Relaxed structures: Ag8Ge

The outermost plane of Ag on both faces of a (100) film of Ag8Ge was replaced by Li, Zn or Au. The film has 18 atoms in its cell. They relaxed, at the in-plane lattice that an earlier step gave it.

A (100) film of Ag8Ge, about 9 Å thick, relaxed in PBEsol:
18
Lattice="4.0531 0 0 0 8.6099 0 0 0 20.1791" pbc="T T F"
Ag 0 0 6.622
Ag 0 2.878 6.594
Ag 0 5.732 6.594
Ge 2.027 4.305 7.717
Ag 2.027 1.44 7.903
Ag 2.027 7.17 7.903
Ag 0 0 9.444
Ag 0 2.874 9.406
Ag 0 5.736 9.406
Ag 2.027 4.305 10.735
Ag 2.027 1.431 10.773
Ag 2.027 7.178 10.773
Ag 0 2.865 12.277
Ag 0 5.745 12.277
Ge 0 0 12.462
Ag 2.027 1.427 13.585
Ag 2.027 4.305 13.557
Ag 2.027 7.183 13.585

A (100) film of Ag8Ge, about 9 Å thick, relaxed in r2SCAN:
18
Lattice="4.0531 0 0 0 8.6099 0 0 0 20.1791" pbc="T T F"
Ag 0 0 6.522
Ag 0 2.869 6.485
Ag 0 5.741 6.485
Ge 2.027 4.305 7.563
Ag 2.027 1.448 7.863
Ag 2.027 7.162 7.863
Ag 0 0 9.402
Ag 0 2.884 9.383
Ag 0 5.726 9.383
Ag 2.027 1.421 10.797
Ag 2.027 4.305 10.777
Ag 2.027 7.189 10.797
Ag 0 2.857 12.317
Ag 0 5.753 12.317
Ge 0 0 12.616
Ag 2.027 1.436 13.694
Ag 2.027 4.305 13.657
Ag 2.027 7.173 13.694

A (100) film of Ag8Ge, about 9 Å thick, with Li for the outermost Ag, relaxed in PBEsol:
18
Lattice="4.0531 0 0 0 8.6099 0 0 0 19.9912" pbc="T T F"
Li 0 0 6.572
Li 0 2.877 6.622
Li 0 5.733 6.622
Ag 2.027 1.436 7.8
Ag 2.027 7.174 7.8
Ge 2.027 4.305 7.951
Ag 0 0 9.239
Ag 0 2.877 9.276
Ag 0 5.733 9.276
Ag 2.027 1.428 10.716
Ag 2.027 7.182 10.716
Ag 2.027 4.305 10.752
Ge 0 0 12.04
Ag 0 2.869 12.191
Ag 0 5.741 12.191
Li 2.027 1.428 13.369
Li 2.027 4.305 13.419
Li 2.027 7.182 13.369

A (100) film of Ag8Ge, about 9 Å thick, with Li for the outermost Ag, relaxed in r2SCAN:
18
Lattice="4.0531 0 0 0 8.6099 0 0 0 19.9912" pbc="T T F"
Li 0 0 6.534
Li 0 2.887 6.534
Li 0 5.723 6.534
Ag 2.027 1.437 7.758
Ge 2.027 4.305 7.771
Ag 2.027 7.173 7.758
Ag 0 2.88 9.24
Ag 0 5.73 9.24
Ag 0 0 9.26
Ag 2.027 4.305 10.731
Ag 2.027 1.425 10.751
Ag 2.027 7.185 10.751
Ge 0 0 12.22
Ag 0 2.868 12.233
Ag 0 5.742 12.233
Li 2.027 1.418 13.457
Li 2.027 4.305 13.457
Li 2.027 7.192 13.457

A (100) film of Ag8Ge, about 9 Å thick, with Zn for the outermost Ag, relaxed in PBEsol:
18
Lattice="4.0531 0 0 0 8.6099 0 0 0 19.9912" pbc="T T F"
Zn 0 2.826 6.683
Zn 0 5.784 6.683
Zn 0 0 6.814
Ge 2.027 4.305 7.415
Ag 2.027 1.423 7.751
Ag 2.027 7.187 7.751
Ag 0 2.863 9.319
Ag 0 5.747 9.319
Ag 0 0 9.466
Ag 2.027 4.305 10.526
Ag 2.027 1.442 10.672
Ag 2.027 7.168 10.672
Ag 0 2.882 12.241
Ag 0 5.728 12.241
Ge 0 0 12.576
Zn 2.027 4.305 13.177
Zn 2.027 1.479 13.308
Zn 2.027 7.131 13.308

A (100) film of Ag8Ge, about 9 Å thick, with Zn for the outermost Ag, relaxed in r2SCAN:
18
Lattice="4.0531 0 0 0 8.6099 0 0 0 19.9912" pbc="T T F"
Zn 0 2.863 6.62
Zn 0 5.747 6.62
Zn 0 0 6.719
Ge 2.027 4.305 7.161
Ag 2.027 1.444 7.686
Ag 2.027 7.166 7.686
Ag 0 2.876 9.309
Ag 0 5.734 9.309
Ag 0 0 9.392
Ag 2.027 4.305 10.599
Ag 2.027 1.429 10.682
Ag 2.027 7.181 10.682
Ag 0 2.861 12.305
Ag 0 5.749 12.305
Ge 0 0 12.83
Zn 2.027 4.305 13.272
Zn 2.027 1.442 13.371
Zn 2.027 7.168 13.371

A (100) film of Ag8Ge, about 9 Å thick, with Au for the outermost Ag, relaxed in PBEsol:
18
Lattice="4.0531 0 0 0 8.6099 0 0 0 19.9912" pbc="T T F"
Au 0 2.835 6.492
Au 0 5.775 6.492
Au 0 0 6.559
Ge 2.027 4.305 7.28
Ag 2.027 1.442 7.836
Ag 2.027 7.168 7.836
Ag 0 2.876 9.316
Ag 0 5.734 9.316
Ag 0 0 9.402
Ag 2.027 4.305 10.589
Ag 2.027 1.429 10.675
Ag 2.027 7.181 10.675
Ag 0 2.863 12.155
Ag 0 5.747 12.155
Ge 0 0 12.712
Au 2.027 4.305 13.432
Au 2.027 1.47 13.499
Au 2.027 7.14 13.499

A (100) film of Ag8Ge, about 9 Å thick, with Au for the outermost Ag, relaxed in r2SCAN:
18
Lattice="4.0531 0 0 0 8.6099 0 0 0 19.9912" pbc="T T F"
Au 0 2.807 6.378
Au 0 5.803 6.378
Au 0 0 6.459
Ge 2.027 4.305 6.987
Ag 2.027 1.458 7.806
Ag 2.027 7.152 7.806
Ag 0 2.887 9.293
Ag 0 5.723 9.293
Ag 0 0 9.358
Ag 2.027 4.305 10.633
Ag 2.027 1.418 10.698
Ag 2.027 7.192 10.698
Ag 0 2.847 12.185
Ag 0 5.763 12.185
Ge 0 0 13.004
Au 2.027 4.305 13.532
Au 2.027 1.498 13.613
Au 2.027 7.112 13.613
